Relaxed structures: TiAu2Al

Films of TiAu2Al with (110) faces were cut to different thicknesses. Each has the bulk's composition, and bare surfaces. The in-plane lattice was held at the bulk's, and all atoms relaxed.

TiAu2Al (Fm-3m), relaxed in r2SCAN:
{"group": "Fm-3m", "cell": {"a": 6.412}, "sites": [["Al", "4b", 0, 0, 0.5], ["Au", "8c", 0.25, 0.25, 0.25], ["Ti", "4a", 0, 0, 0]]}

TiAu2Al (Fm-3m), relaxed in r2SCAN+SOC:
{"group": "Fm-3m", "cell": {"a": 6.4}, "sites": [["Al", "4b", 0, 0, 0.5], ["Au", "8c", 0.25, 0.25, 0.25], ["Ti", "4a", 0, 0, 0]]}

The (110) surface of TiAu2Al (Fm-3m), 4.5 Å film, relaxed in r2SCAN:
8
Lattice="4.5338 0 0 0 6.4118 0 0 0 15.2547" pbc="T T F"
Au 0 1.721 6.358
Au 0 4.69 6.358
Al 2.267 0 6.515
Ti 2.267 3.206 6.905
Ti 0 0 8.35
Al 0 3.206 8.74
Au 2.267 1.484 8.896
Au 2.267 4.927 8.896

The (110) surface of TiAu2Al (Fm-3m), 4.5 Å film, relaxed in PBEsol:
8
Lattice="4.5093 0 0 0 6.3771 0 0 0 15.2547" pbc="T T F"
Au 0 1.712 6.372
Au 0 4.665 6.372
Al 2.255 0 6.517
Ti 2.255 3.189 6.892
Ti 0 0 8.363
Al 0 3.189 8.738
Au 2.255 1.476 8.883
Au 2.255 4.901 8.883

The (110) surface of TiAu2Al (Fm-3m), 6.8 Å film, relaxed in r2SCAN:
12
Lattice="4.5338 0 0 0 6.4118 0 0 0 17.5093" pbc="T T F"
Al 2.267 0 6.547
Au 0 1.659 6.528
Ti 2.267 3.206 6.508
Au 0 4.753 6.528
Ti 0 0 8.755
Au 2.267 1.652 8.755
Al 0 3.206 8.755
Au 2.267 4.76 8.755
Al 2.267 0 10.963
Au 0 1.659 10.982
Ti 2.267 3.206 11.001
Au 0 4.753 10.982

The (110) surface of TiAu2Al (Fm-3m), 6.8 Å film, relaxed in PBEsol:
12
Lattice="4.5093 0 0 0 6.3771 0 0 0 17.5093" pbc="T T F"
Au 0 1.652 6.542
Ti 2.255 3.189 6.511
Au 0 4.726 6.542
Al 2.255 0 6.551
Ti 0 0 8.755
Au 2.255 1.646 8.755
Al 0 3.189 8.755
Au 2.255 4.732 8.755
Al 2.255 0 10.958
Au 0 1.652 10.967
Ti 2.255 3.189 10.999
Au 0 4.726 10.967

The (110) surface of TiAu2Al (Fm-3m), 9.0 Å film, relaxed in r2SCAN:
16
Lattice="4.5338 0 0 0 6.4118 0 0 0 19.764" pbc="T T F"
Au 0 1.678 6.431
Au 0 4.734 6.431
Al 2.267 0 6.583
Ti 2.267 3.206 6.565
Ti 0 0 8.548
Al 0 3.206 8.701
Au 2.267 1.654 8.893
Au 2.267 4.758 8.893
Au 0 1.552 10.871
Au 0 4.86 10.871
Al 2.267 0 11.063
Ti 2.267 3.206 11.216
Ti 0 0 13.199
Al 0 3.206 13.181
Au 2.267 1.528 13.333
Au 2.267 4.884 13.333

The (110) surface of TiAu2Al (Fm-3m), 9.0 Å film, relaxed in PBEsol:
16
Lattice="4.5093 0 0 0 6.3771 0 0 0 19.764" pbc="T T F"
Au 0 1.669 6.448
Au 0 4.709 6.448
Al 2.255 0 6.598
Ti 2.255 3.189 6.581
Ti 0 0 8.554
Al 0 3.189 8.701
Au 2.255 1.642 8.9
Au 2.255 4.735 8.9
Au 0 1.547 10.864
Au 0 4.83 10.864
Al 2.255 0 11.063
Ti 2.255 3.189 11.21
Ti 0 0 13.183
Al 0 3.189 13.166
Au 2.255 1.52 13.316
Au 2.255 4.857 13.316

The (110) surface of TiAu2Al (Fm-3m), 11.3 Å film, relaxed in r2SCAN:
20
Lattice="4.5338 0 0 0 6.4118 0 0 0 22.0186" pbc="T T F"
Al 2.267 0 6.503
Au 0 1.662 6.475
Au 0 4.749 6.475
Ti 2.267 3.206 6.566
Ti 0 0 8.669
Al 0 3.206 8.739
Au 2.267 1.601 8.788
Au 2.267 4.811 8.788
Al 2.267 0 11.009
Au 0 1.569 11.009
Ti 2.267 3.206 11.009
Au 0 4.843 11.009
Au 2.267 1.601 13.231
Au 2.267 4.811 13.231
Ti 0 0 13.349
Al 0 3.206 13.279
Al 2.267 0 15.515
Au 0 1.662 15.543
Ti 2.267 3.206 15.453
Au 0 4.749 15.543

The (110) surface of TiAu2Al (Fm-3m), 11.3 Å film, relaxed in PBEsol:
20
Lattice="4.5093 0 0 0 6.3771 0 0 0 22.0186" pbc="T T F"
Al 2.255 0 6.519
Au 0 1.657 6.504
Au 0 4.72 6.504
Ti 2.255 3.189 6.581
Ti 0 0 8.682
Au 2.255 1.594 8.795
Al 0 3.189 8.755
Au 2.255 4.784 8.795
Al 2.255 0 11.009
Au 0 1.56 11.009
Ti 2.255 3.189 11.009
Au 0 4.817 11.009
Au 2.255 1.594 13.223
Au 2.255 4.784 13.223
Ti 0 0 13.336
Al 0 3.189 13.264
Ti 2.255 3.189 15.438
Al 2.255 0 15.499
Au 0 1.657 15.515
Au 0 4.72 15.515

The (110) surface of TiAu2Al (Fm-3m), 11.3 Å film, relaxed in r2SCAN+SOC:
20
Lattice="4.5254 0 0 0 6.3998 0 0 0 22.0186" pbc="T T F"
Al 2.263 0 6.505
Au 0 1.658 6.499
Au 0 4.742 6.499
Ti 2.263 3.2 6.567
Ti 0 0 8.689
Al 0 3.2 8.745
Au 2.263 1.599 8.784
Au 2.263 4.8 8.784
Al 2.263 0 11.009
Au 0 1.57 11.009
Ti 2.263 3.2 11.009
Au 0 4.83 11.009
Au 2.263 1.599 13.235
Au 2.263 4.8 13.235
Ti 0 0 13.33
Al 0 3.2 13.274
Al 2.263 0 15.514
Au 0 1.658 15.52
Ti 2.263 3.2 15.452
Au 0 4.742 15.52
